Relaxed structures: SnPtGe

In SnPtGe, one Ge atom in 8 was replaced by Al, As or Bi. All runs used one cell of 24 atoms, in which the atoms and the lattice relaxed.

SnPtGe (F-43m), relaxed in PBEsol:
{"group": "F-43m", "cell": {"a": 6.241}, "sites": [["Ge", "4c", 0.25, 0.25, 0.25], ["Pt", "4a", 0, 0, 0], ["Sn", "4d", 0.25, 0.25, 0.75]]}

SnPtGe (F-43m), relaxed in HSE06:
{"group": "F-43m", "cell": {"a": 6.254}, "sites": [["Ge", "4c", 0.25, 0.25, 0.25], ["Pt", "4a", 0, 0, 0], ["Sn", "4d", 0.25, 0.25, 0.75]]}

SnPtGe (F-43m), relaxed in HSEsol:
{"group": "F-43m", "cell": {"a": 6.203}, "sites": [["Ge", "4c", 0.25, 0.25, 0.25], ["Pt", "4a", 0, 0, 0], ["Sn", "4d", 0.25, 0.25, 0.75]]}

Al substituting for Ge in SnPtGe (F-43m), 1 in 8, relaxed in r2SCAN:
{"group": "F-43m", "cell": {"a": 12.503}, "sites": [["Al", "4a", 0, 0, 0], ["Ge", "4b", 0, 0, 0.5], ["Ge", "24g", 0.0005, 0.25, 0.25], ["Pt", "16e", 0.1236, 0.1236, 0.1236], ["Pt", "16e", 0.1244, 0.1244, 0.6244], ["Sn", "4c", 0.25, 0.25, 0.25], ["Sn", "4d", 0.25, 0.25, 0.75], ["Sn", "24f", 0, 0, 0.2483]]}

Al substituting for Ge in SnPtGe (F-43m), 1 in 8, relaxed in PBEsol:
{"group": "F-43m", "cell": {"a": 12.466}, "sites": [["Al", "4a", 0, 0, 0], ["Ge", "4b", 0, 0, 0.5], ["Ge", "24g", 0.0004, 0.25, 0.25], ["Pt", "16e", 0.1237, 0.1237, 0.1237], ["Pt", "16e", 0.1245, 0.1245, 0.6245], ["Sn", "4c", 0.25, 0.25, 0.25], ["Sn", "4d", 0.25, 0.25, 0.75], ["Sn", "24f", 0, 0, 0.2485]]}

Al substituting for Ge in SnPtGe (F-43m), 1 in 8, relaxed in HSE06:
{"group": "F-43m", "cell": {"a": 12.472}, "sites": [["Al", "4a", 0, 0, 0], ["Ge", "4b", 0, 0, 0.5], ["Ge", "24g", 0.0005, 0.25, 0.25], ["Pt", "16e", 0.124, 0.124, 0.124], ["Pt", "16e", 0.1243, 0.1243, 0.6243], ["Sn", "4c", 0.25, 0.25, 0.25], ["Sn", "4d", 0.25, 0.25, 0.75], ["Sn", "24f", 0, 0, 0.2482]]}

As substituting for Ge in SnPtGe (F-43m), 1 in 8, relaxed in r2SCAN:
{"group": "F-43m", "cell": {"a": 12.553}, "sites": [["As", "4a", 0, 0, 0], ["Ge", "4b", 0, 0, 0.5], ["Ge", "24g", 0.0002, 0.25, 0.25], ["Pt", "16e", 0.1241, 0.1241, 0.6241], ["Pt", "16e", 0.127, 0.127, 0.127], ["Sn", "4c", 0.25, 0.25, 0.25], ["Sn", "4d", 0.25, 0.25, 0.75], ["Sn", "24f", 0, 0, 0.2502]]}

As substituting for Ge in SnPtGe (F-43m), 1 in 8, relaxed in PBEsol:
{"group": "F-43m", "cell": {"a": 12.502}, "sites": [["As", "4a", 0, 0, 0], ["Ge", "4b", 0, 0, 0.5], ["Ge", "24g", 0.0001, 0.25, 0.25], ["Pt", "16e", 0.1242, 0.1242, 0.6242], ["Pt", "16e", 0.1267, 0.1267, 0.1267], ["Sn", "4c", 0.25, 0.25, 0.25], ["Sn", "4d", 0.25, 0.25, 0.75], ["Sn", "24f", 0, 0, 0.2501]]}

As substituting for Ge in SnPtGe (F-43m), 1 in 8, relaxed in HSE06:
{"group": "F-43m", "cell": {"a": 12.528}, "sites": [["As", "4a", 0, 0, 0], ["Ge", "4b", 0, 0, 0.5], ["Ge", "24g", 0.0004, 0.25, 0.25], ["Pt", "16e", 0.1239, 0.1239, 0.6239], ["Pt", "16e", 0.1269, 0.1269, 0.1269], ["Sn", "4c", 0.25, 0.25, 0.25], ["Sn", "4d", 0.25, 0.25, 0.75], ["Sn", "24f", 0, 0, 0.25]]}

Bi substituting for Ge in SnPtGe (F-43m), 1 in 8, relaxed in r2SCAN:
{"group": "F-43m", "cell": {"a": 12.652}, "sites": [["Bi", "4a", 0, 0, 0], ["Ge", "4b", 0, 0, 0.5], ["Ge", "24g", 0.0008, 0.25, 0.25], ["Pt", "16e", 0.1251, 0.1251, 0.6251], ["Pt", "16e", 0.1297, 0.1297, 0.1297], ["Sn", "4c", 0.25, 0.25, 0.25], ["Sn", "4d", 0.25, 0.25, 0.75], ["Sn", "24f", 0, 0, 0.2544]]}

Bi substituting for Ge in SnPtGe (F-43m), 1 in 8, relaxed in PBEsol:
{"group": "F-43m", "cell": {"a": 12.598}, "sites": [["Bi", "4a", 0, 0, 0], ["Ge", "4b", 0, 0, 0.5], ["Ge", "24g", 0.0005, 0.25, 0.25], ["Pt", "16e", 0.1252, 0.1252, 0.6252], ["Pt", "16e", 0.1295, 0.1295, 0.1295], ["Sn", "4c", 0.25, 0.25, 0.25], ["Sn", "4d", 0.25, 0.25, 0.75], ["Sn", "24f", 0, 0, 0.2542]]}

Bi substituting for Ge in SnPtGe (F-43m), 1 in 8, relaxed in HSE06:
{"group": "F-43m", "cell": {"a": 12.627}, "sites": [["Bi", "4a", 0, 0, 0], ["Ge", "4b", 0, 0, 0.5], ["Ge", "24g", 0.0008, 0.25, 0.25], ["Pt", "16e", 0.1247, 0.1247, 0.6247], ["Pt", "16e", 0.1296, 0.1296, 0.1296], ["Sn", "4c", 0.25, 0.25, 0.25], ["Sn", "4d", 0.25, 0.25, 0.75], ["Sn", "24f", 0, 0, 0.2542]]}

Bi substituting for Ge in SnPtGe (F-43m), 1 in 8, relaxed in HSEsol:
{"group": "F-43m", "cell": {"a": 12.522}, "sites": [["Bi", "4a", 0, 0, 0], ["Ge", "4b", 0, 0, 0.5], ["Ge", "24g", 0.0007, 0.25, 0.25], ["Pt", "16e", 0.1248, 0.1248, 0.6248], ["Pt", "16e", 0.1296, 0.1296, 0.1296], ["Sn", "4c", 0.25, 0.25, 0.25], ["Sn", "4d", 0.25, 0.25, 0.75], ["Sn", "24f", 0, 0, 0.2541]]}
